LiCo2Pb6 (P4/mbm)

The starting structure is that of LiPd2Sn6 (P4/mbm), with Pd replaced by Co, and Sn replaced by Pb.

VASP relaxed the atoms and the lattice in PBE, with PBE PAW potentials (Li_sv, Co, Pb_d), a 520 eV cutoff, Gaussian smearing of 0.1 eV and 4×4×3 k-points along the computed cell's own vectors. The spins are collinear and spin–orbit coupling is left out, so no moment has an orbital part. An atom's moment is the part within a sphere round it, so the atoms' moments needn't add up to the cell's. In a test, such moments on V to Ni lay typically 0.2 to 0.4 μB from measured ordered moments. In a test, a search of spin orders like the one below ended with antiparallel spins for three in four known antiferromagnets, and with parallel ones for seven in eight ferromagnets.

Computing times, on virtual CPUs of a shared Intel Xeon server
Method | k-points | Work | Runs | Total CPU time
PBE (VASP) | 4×4×3 | 1 cell of 18 atoms, relaxed | 6 | 2.7 h
A total includes any relaxation, mostly from another method's geometry, and further runs for band edges, spin states, other properties or references, whose cells and meshes can differ.

The PBE formation energy is against the pure elements, each relaxed by the same method, and has no fitted corrections. In a test on known compounds, such values lay typically 0.05 eV per atom from measured enthalpies, and over 0.18 in one case of ten.

Net spin moment of the 18-atom cell: PBE gives 4.85 μB
Formation energy: PBE gives 0.141 eV/atom
Volume: PBE gives 23.61 Å³ per atom

In PBE the state given has parallel spins, and no gap or one of under 0.1 eV. Its spins started with sizes of 2.5 μB on Co. The crystal was first relaxed from a start with parallel spins, and two other patterns of signs were then tried at that geometry. The first state is the one given. The nearest other had antiparallel spins that cancel, and lay within 1 meV per atom of Co of it, above or below. So small a difference leaves the true order open. The relaxation kept the symmetry of the atoms and their starting spins. Any distortions of under 0.02 Å were then averaged out.

As the formation energy is positive, the crystal is unstable against its elements in this method.

The crystal is tetragonal, P4/mbm (No. 127), with a = 6.862 Å, c = 9.023 Å. These and the sites are of the conventional cell, and the computed one has 18 atoms.

Element | Site | Position | Spin moment in PBE (μB)
Li | 2b | 0, 0, 1/2 | 0.00
Co | 4e | 0, 0, 0.1373 | 1.31
Pb | 4g | 0.3392, 0.1608, 0 | −0.01
Pb | 8k | 0.1727, 0.3273, 0.3131 | −0.01